Relaxed structures: Ag2CdGeSe2Te2

In Ag2CdGeSe2Te2, one Ag atom in 8 was replaced by Cu or Zn. All runs used one cell of 32 atoms, in which the atoms and the lattice relaxed.

Ag2CdGeSe2Te2 (C2), relaxed in HISS+SOC:
{"group": "C2", "cell": {"a": 13.831, "b": 6.097, "c": 6.076, "beta": 114.99}, "sites": [["Ag", "4c", 0.2499, 0.9969, 0.2804], ["Cd", "2a", 0, 0.4943, 0], ["Ge", "2b", 0, 0.0222, 0.5], ["Se", "4c", 0.1131, 0.2363, 0.3811], ["Te", "4c", 0.1255, 0.7771, 0.8523]]}

Cu substituting for Ag in Ag2CdGeSe2Te2 (C2), 1 in 8, relaxed in r2SCAN:
32
Lattice="2.6336 6.1308 -5.5094 -2.6167 6.1304 5.517 13.5981 0.0186 -0.0251" pbc="T T T"
Cu 5.314 6.108 -4.007
Se 3.373 7.476 -3.459
Se 10.01 4.566 -3.435
Ge 8.075 3.299 -2.811
Ge 1.385 6.272 -2.767
Se 6.145 4.655 -2.253
Se 13.111 7.624 -2.093
Ag 4.071 9.127 -1.572
Ag 4.239 2.998 -1.531
Ag 11.045 6.07 -1.517
Te 8.881 1.76 -0.85
Te 2.181 4.737 -0.82
Te 8.97 7.814 -0.837
Te 2.212 10.967 -0.681
Cd 6.764 6.165 -0.077
Cd 6.767 0.037 -0.015
Cd 0.057 3.042 0.038
Cd 0.041 9.234 0.03
Te 4.545 1.634 0.833
Te 4.636 7.839 0.811
Te 11.458 10.92 0.785
Te 11.51 4.746 0.865
Ag 9.442 3.014 1.547
Ag 9.459 9.136 1.535
Ag 2.65 6.042 1.559
Se 7.321 4.519 2.011
Se 0.591 7.597 2.107
Ge 5.451 3.206 2.741
Ge -1.288 6.301 2.821
Se 10.389 7.596 3.442
Se 3.575 4.503 3.455
Ag 8.245 6.084 3.907

Cu substituting for Ag in Ag2CdGeSe2Te2 (C2), 1 in 8, relaxed in PBEsol:
32
Lattice="2.6245 6.0863 -5.4929 -2.6121 6.0861 5.4985 13.3765 0.0138 -0.1138" pbc="T T T"
Cu 5.245 6.05 -4.01
Se 9.914 4.543 -3.478
Se 3.371 7.447 -3.467
Ge 7.965 3.279 -2.838
Ge 1.372 6.245 -2.763
Se 6.017 4.621 -2.263
Se 12.858 7.582 -2.165
Ag 10.867 6.021 -1.573
Ag 4.021 9.048 -1.577
Ag 4.164 2.966 -1.543
Te 8.772 1.716 -0.891
Te 8.85 7.745 -0.875
Te 2.17 4.697 -0.817
Te 2.203 10.872 -0.685
Cd 6.658 0.04 -0.054
Cd 6.655 6.126 -0.121
Cd 0.054 3.031 0.03
Cd 0.037 9.179 0.022
Te 11.236 10.818 0.693
Te 4.446 1.607 0.782
Te 11.293 4.696 0.761
Te 4.532 7.764 0.765
Ag 9.278 2.981 1.456
Ag 2.595 5.991 1.526
Ag 9.288 9.057 1.458
Se 7.233 4.5 1.946
Se 0.605 7.556 2.077
Ge 5.347 3.192 2.686
Ge -1.288 6.264 2.805
Se 3.454 4.483 3.413
Se 10.152 7.547 3.352
Ag 8.093 6.018 3.841

Cu substituting for Ag in Ag2CdGeSe2Te2 (C2), 1 in 8, relaxed in HISS+SOC:
32
Lattice="2.6172 6.0873 -5.4763 -2.6036 6.0871 5.4826 13.6794 0.0147 0.05" pbc="T T T"
Cu 5.318 6.081 -3.948
Se 3.319 7.421 -3.403
Se 10.01 4.523 -3.342
Ge 8.111 3.236 -2.752
Ge 1.374 6.197 -2.75
Se 6.217 4.583 -2.203
Se 13.211 7.558 -2.051
Ag 4.092 9.113 -1.555
Ag 4.225 3.022 -1.488
Ag 11.079 6.092 -1.457
Te 8.881 1.736 -0.79
Te 2.136 4.711 -0.791
Te 8.962 7.764 -0.771
Te 2.17 10.887 -0.681
Cd 0.05 2.969 0.033
Cd 6.809 6.058 -0.026
Cd 0.049 9.113 0.02
Cd 6.81 12.156 0.032
Te 4.723 7.792 0.812
Te 11.586 10.834 0.838
Te 4.619 1.622 0.857
Te 11.628 4.722 0.903
Ag 9.526 3.043 1.574
Ag 2.69 6.069 1.561
Ag 9.53 9.126 1.581
Se 7.349 4.469 2.08
Se 0.57 7.539 2.127
Ge 5.498 3.153 2.761
Ge -1.282 6.228 2.796
Se 3.65 4.47 3.426
Se 10.504 7.53 3.458
Ag 8.316 6.084 3.952

Zn substituting for Ag in Ag2CdGeSe2Te2 (C2), 1 in 8, relaxed in r2SCAN:
32
Lattice="2.6543 6.1646 -5.5319 -2.6497 6.1874 5.5594 13.6596 0.005 -0.0618" pbc="T T T"
Zn 5.349 6.202 -4.044
Se 3.371 7.595 -3.458
Se 10.109 4.591 -3.446
Ge 8.145 3.301 -2.86
Ge 1.372 6.268 -2.772
Se 6.157 4.696 -2.236
Se 13.171 7.669 -2.146
Ag 4.165 3.095 -1.571
Ag 11.112 6.13 -1.522
Ag 4.146 9.223 -1.542
Te 8.925 1.758 -0.853
Te 2.143 4.773 -0.757
Te 9 7.821 -0.819
Te 2.155 10.972 -0.687
Cd 6.784 6.199 -0.052
Cd 0.017 3.06 -0.011
Cd 13.626 9.228 -0.003
Cd 6.893 12.307 -0.006
Te 11.512 10.97 0.729
Te 4.678 1.656 0.755
Te 11.559 4.753 0.841
Te 4.668 7.867 0.794
Ag 9.475 3.047 1.529
Ag 9.509 9.218 1.513
Ag 2.657 6.14 1.585
Se 7.344 4.527 2.011
Se 0.58 7.652 2.153
Ge 5.477 3.212 2.781
Ge -1.336 6.364 2.835
Se 3.598 4.551 3.449
Se 10.387 7.639 3.432
Ag 8.22 6.139 3.896

Zn substituting for Ag in Ag2CdGeSe2Te2 (C2), 1 in 8, relaxed in PBEsol:
32
Lattice="2.6425 6.125 -5.5086 -2.6372 6.1366 5.524 13.4514 0.006 -0.1311" pbc="T T T"
Zn 5.289 6.15 -4.046
Se 10.013 4.564 -3.475
Se 3.352 7.566 -3.45
Ge 8.045 3.275 -2.874
Ge 1.351 6.239 -2.764
Se 6.058 4.653 -2.238
Se 12.924 7.629 -2.202
Ag 4.099 3.074 -1.583
Ag 10.94 6.079 -1.571
Ag 4.1 9.148 -1.546
Te 8.809 1.72 -0.876
Te 8.893 7.756 -0.851
Te 2.125 4.734 -0.757
Te 2.14 10.873 -0.706
Cd 6.703 6.158 -0.083
Cd 13.423 9.177 -0.087
Cd 0.015 3.035 -0.019
Cd 6.771 12.221 -0.041
Te 11.305 10.877 0.641
Te 4.591 1.647 0.704
Te 11.362 4.707 0.741
Te 4.582 7.792 0.748
Ag 9.336 3.023 1.449
Ag 9.361 9.14 1.442
Ag 2.613 6.09 1.545
Se 7.272 4.509 1.954
Se 0.602 7.613 2.11
Ge 5.382 3.203 2.732
Ge -1.327 6.324 2.804
Se 10.166 7.588 3.342
Se 3.481 4.538 3.404
Ag 8.077 6.083 3.832
